Crystal record: Co3SiTe4 (I-42m)

Co3SiTe4 was derived from Cu3SiTe4 (I-42m) by replacing Cu by Co.

PBEsol: plane-wave DFT (VASP), gave the structure
PET-OMat-S: machine-learned potential, relaxed for itself

Computing times, on virtual CPUs of a shared Intel Xeon server
Method | k-points | One run
PBEsol (VASP) | 8×8×8 | not given
r2SCAN (GPAW) | 8×8×8 | 5.6 min on 8 CPUs
TM (VASP) | 8×8×8 | not given
PET-OMat-S | n/a | under 1 s on 1 CPU
PBEsol+DMFT (w2dynamics) | 6×6×6 | not given
One run is the wall time to compute the 8-atom cell from scratch, at fixed geometry with those k-points, plus any analysis of its bands, orbitals and charges, which differs between methods. DMFT's k-points and times are for primitive cells, which can have fewer atoms, and one run covers its bands and all the iterations of its loop.

The properties listed below are for a state with no moment on Co. The density of states is a broadened average over interpolated bands, and can be 20% or more from the value at the Fermi level itself.

The crystal is tetragonal (I-42m). Its primitive cell in JSON:
{"lattice_angstrom": [[-2.8319, 2.8319, 5.7084], [2.8319, -2.8319, 5.7084], [2.8319, 2.8319, -5.7084]], "species": ["Si", "Co", "Co", "Co", "Te", "Te", "Te", "Te"], "fractional": [[0.5, 0.5, 0.0], [0.0, 0.0, 0.0], [0.25, 0.75, 0.5], [0.75, 0.25, 0.5], [0.8974, 0.3672, 0.0], [0.6328, 0.6328, 0.5302], [0.3672, 0.8974, 0.0], [0.1026, 0.1026, 0.4698]]}

Property | Method and value
Formation energy (eV/atom) | PBEsol gives 0.165, PET-OMat-S gives 0.140
Volume per atom (Å³) | PBEsol gives 22.89, PET-OMat-S gives 25.11
Bulk modulus (GPa) | PET-OMat-S gives 22
Density of states at E_F (states/eV per atom) | PBEsol gives 1.08

It has no band gap in PBEsol, and the states at the Fermi level are mainly Co d. In Quantum ESPRESSO, PBEsol gives a formation energy of 0.247 eV/atom. Dynamical mean-field theory (PBEsol+DMFT in w2dynamics; U = 7.3 eV and J = 0.88 eV on Co d; a static U of 2 eV on Te p) describes the paramagnet at 600 K. Such results depend on U and J, and some true Mott insulators stay metals. The paramagnet is a Fermi liquid. It has a mass enhancement of 2.0 and unscreened d moments of up to 0.7 μB.

At 0 K, PET-OMat-S finds no imaginary vibration in a supercell of 64 atoms. In PBEsol it is unstable against its elements.